Computed properties of RhCuAl2 (P2/m)

RhCuAl2 was built from NiCuAl2 (P2/m; itself made from Cu by substitution) by replacing Ni by Rh.

PBEsol: plane-wave DFT (VASP), gave the structure
MACE-MPA-0: machine-learned potential, relaxed for itself

Computing times, on virtual CPUs of a shared server
Method | k-points | One run
PBEsol (VASP) | 9×13×8 | not given
r2SCAN (GPAW) | 9×13×8 | 3.5 min on 8 CPUs
MACE-MPA-0 | n/a | under 1 s on 1 CPU
One run is the wall time to compute the 4-atom cell from scratch, at fixed geometry with those k-points, plus any analysis of its bands, orbitals and charges, which differs between methods.

The density of states is a broadened average over interpolated bands, and can be 20% or more from the value at the Fermi level itself. The Fermi velocity is from interpolated bands, which at times puts it 10 to 20% too low.

Property | Method and value
Formation energy (eV/atom) | PBEsol gives −0.457, MACE-MPA-0 gives −0.471
Volume per atom (Å³) | PBEsol gives 13.49, MACE-MPA-0 gives 13.81
Bulk modulus (GPa) | MACE-MPA-0 gives 144
Density of states at E_F (states/eV per atom) | PBEsol gives 0.34
Shear modulus (GPa) | MACE-MPA-0 gives 57
Debye temperature from elasticity (K) | MACE-MPA-0 gives 408
Highest phonon at Γ (cm⁻¹) | PBEsol gives 382, MACE-MPA-0 gives 313
Mean Fermi velocity (10⁵ m/s) | PBEsol gives 6.9

It has no band gap in PBEsol.

At 0 K, PBEsol finds no imaginary vibration at the zone centre.

data_RhCuAl2
_symmetry_space_group_name_H-M 'P2/m'
_symmetry_Int_Tables_number 10
_cell_length_a 4.273
_cell_length_b 2.861
_cell_length_c 4.705
_cell_angle_alpha 90
_cell_angle_beta 110.27
_cell_angle_gamma 90
loop_
_atom_site_label
_atom_site_fract_x
_atom_site_fract_y
_atom_site_fract_z
Al1 0 0 0
Al2 0 0.5 0.5
Rh1 0.5 0.5 0
Cu1 0.5 0 0.5